Relaxed structures: PtNi3Al4

In PtNi3Al4, one Ni atom in 12 (site 1 of 2) was replaced by Cu or Ga. All runs used one cell of 32 atoms, in which the atoms and the lattice relaxed.

PtNi3Al4 (P4/mmm), relaxed in PBE (VASP):
{"group": "P4/mmm", "cell": {"a": 2.93, "c": 11.901}, "sites": [["Al", "2g", 0, 0, 0.141], ["Al", "2g", 0, 0, 0.38], ["Ni", "1d", 0.5, 0.5, 0.5], ["Ni", "2h", 0.5, 0.5, 0.2603], ["Pt", "1c", 0.5, 0.5, 0]]}

Cu substituting for Ni (site 1 of 2) in PtNi3Al4 (P4/mmm), 1 in 12, relaxed in PBE (VASP):
{"group": "I4mm", "cell": {"a": 5.885, "c": 23.758}, "sites": [["Al", "8c", 0.2457, 0.2457, 0.8197], ["Al", "8c", 0.2468, 0.2468, 0.9409], ["Al", "8c", 0.2485, 0.2485, 0.1792], ["Al", "8c", 0.2491, 0.2491, 0.5602], ["Cu", "2a", 0, 0, 0.3811], ["Ni", "2a", 0, 0, 0.0018], ["Ni", "2a", 0, 0, 0.1198], ["Ni", "2a", 0, 0, 0.5], ["Ni", "2a", 0, 0, 0.6201], ["Ni", "2a", 0, 0, 0.8812], ["Ni", "4b", 0, 0.5, 0.1193], ["Ni", "4b", 0, 0.5, 0.3799], ["Ni", "4b", 0, 0.5, 0.4997], ["Pt", "2a", 0, 0, 0.2479], ["Pt", "2a", 0, 0, 0.7442], ["Pt", "4b", 0, 0.5, 0.2531]]}

Ga substituting for Ni (site 1 of 2) in PtNi3Al4 (P4/mmm), 1 in 12, relaxed in PBE (VASP):
{"group": "I4mm", "cell": {"a": 5.864, "c": 24.281}, "sites": [["Al", "8c", 0.2393, 0.2393, 0.9435], ["Al", "8c", 0.2405, 0.2405, 0.8186], ["Al", "8c", 0.2472, 0.2472, 0.5603], ["Al", "8c", 0.2482, 0.2482, 0.1779], ["Ga", "2a", 0, 0, 0.3827], ["Ni", "2a", 0, 0, 0.0052], ["Ni", "2a", 0, 0, 0.1189], ["Ni", "2a", 0, 0, 0.4973], ["Ni", "2a", 0, 0, 0.6197], ["Ni", "2a", 0, 0, 0.8819], ["Ni", "4b", 0, 0.5, 0.1174], ["Ni", "4b", 0, 0.5, 0.3816], ["Ni", "4b", 0, 0.5, 0.4998], ["Pt", "2a", 0, 0, 0.2421], ["Pt", "2a", 0, 0, 0.7394], ["Pt", "4b", 0, 0.5, 0.257]]}
